Relaxed structures: MgScGaO4

A uniaxial stress strained MgScGaO4 along [0001]. Positive strain is tensile. The atoms and the rest of the lattice relaxed, so that the only stress is the imposed one.

MgScGaO4 (R3m), -0.5% uniaxial strain along [0001], relaxed in PBEsol (VASP):
{"group": "R3m", "cell": {"a": 3.304, "c": 24.92}, "sites": [["Ga", "3a", 0, 0, 0.7865], ["Mg", "3a", 0, 0, 0.2172], ["O", "3a", 0, 0, 0.1223], ["O", "3a", 0, 0, 0.2969], ["O", "3a", 0, 0, 0.7094], ["O", "3a", 0, 0, 0.8653], ["Sc", "3a", 0, 0, 0.0024]]}

MgScGaO4 (R3m), +0.5% uniaxial strain along [0001], relaxed in PBEsol (VASP):
{"group": "R3m", "cell": {"a": 3.295, "c": 25.17}, "sites": [["Ga", "3a", 0, 0, 0.2135], ["Mg", "3a", 0, 0, 0.7823], ["O", "3a", 0, 0, 0.1351], ["O", "3a", 0, 0, 0.2905], ["O", "3a", 0, 0, 0.7032], ["O", "3a", 0, 0, 0.878], ["Sc", "3a", 0, 0, 0.9974]]}

MgScGaO4 (R3m), +1% uniaxial strain along [0001], relaxed in PBEsol (VASP):
{"group": "R3m", "cell": {"a": 3.29, "c": 25.295}, "sites": [["Ga", "3a", 0, 0, 0.2135], ["Mg", "3a", 0, 0, 0.7821], ["O", "3a", 0, 0, 0.1353], ["O", "3a", 0, 0, 0.2904], ["O", "3a", 0, 0, 0.7032], ["O", "3a", 0, 0, 0.8782], ["Sc", "3a", 0, 0, 0.9973]]}

MgScGaO4 (R3m), +1% uniaxial strain along [0001], other dimensions held, relaxed in PBEsol (VASP):
{"group": "R3m", "cell": {"a": 3.299, "c": 25.295}, "sites": [["Ga", "3a", 0, 0, 0.2135], ["Mg", "3a", 0, 0, 0.7822], ["O", "3a", 0, 0, 0.1353], ["O", "3a", 0, 0, 0.2904], ["O", "3a", 0, 0, 0.7031], ["O", "3a", 0, 0, 0.8782], ["Sc", "3a", 0, 0, 0.9973]]}
